Relaxed structures: YLuSe2F2

Biaxial strain was applied to YLuSe2F2 in the (0001) plane. Positive strain is tensile. Indices refer to the conventional cell of the ordered crystal (R-3m). The atoms and the rest of the lattice relaxed, so that the only stress is the imposed one.

YLuSe2F2 (R-3m), -1.6% biaxial strain in the (0001) plane, relaxed in PBE:
{"group": "R-3m", "cell": {"a": 3.973, "c": 26.941}, "sites": [["F", "6c", 0, 0, 0.1818], ["Lu", "3a", 0, 0, 0], ["Se", "6c", 0, 0, 0.3923], ["Y", "3b", 0, 0, 0.5]]}

YLuSe2F2 (R-3m), -0.8% biaxial strain in the (0001) plane, relaxed in PBE:
{"group": "R-3m", "cell": {"a": 4.005, "c": 26.842}, "sites": [["F", "6c", 0, 0, 0.1808], ["Lu", "3a", 0, 0, 0], ["Se", "6c", 0, 0, 0.392], ["Y", "3b", 0, 0, 0.5]]}

YLuSe2F2 (R-3m), +0.8% biaxial strain in the (0001) plane, relaxed in PBE:
{"group": "R-3m", "cell": {"a": 4.07, "c": 26.644}, "sites": [["F", "6c", 0, 0, 0.1786], ["Lu", "3a", 0, 0, 0], ["Se", "6c", 0, 0, 0.3914], ["Y", "3b", 0, 0, 0.5]]}

YLuSe2F2 (R-3m), +1.6% biaxial strain in the (0001) plane, relaxed in PBE:
{"group": "R-3m", "cell": {"a": 4.102, "c": 26.545}, "sites": [["F", "6c", 0, 0, 0.1773], ["Lu", "3a", 0, 0, 0], ["Se", "6c", 0, 0, 0.391], ["Y", "3b", 0, 0, 0.5]]}

YLuSe2F2 (R-3m), +1.6% biaxial strain in the (0001) plane, other dimensions held, relaxed in PBE:
{"group": "R-3m", "cell": {"a": 4.102, "c": 26.744}, "sites": [["F", "6c", 0, 0, 0.1773], ["Lu", "3a", 0, 0, 0], ["Se", "6c", 0, 0, 0.3911], ["Y", "3b", 0, 0, 0.5]]}
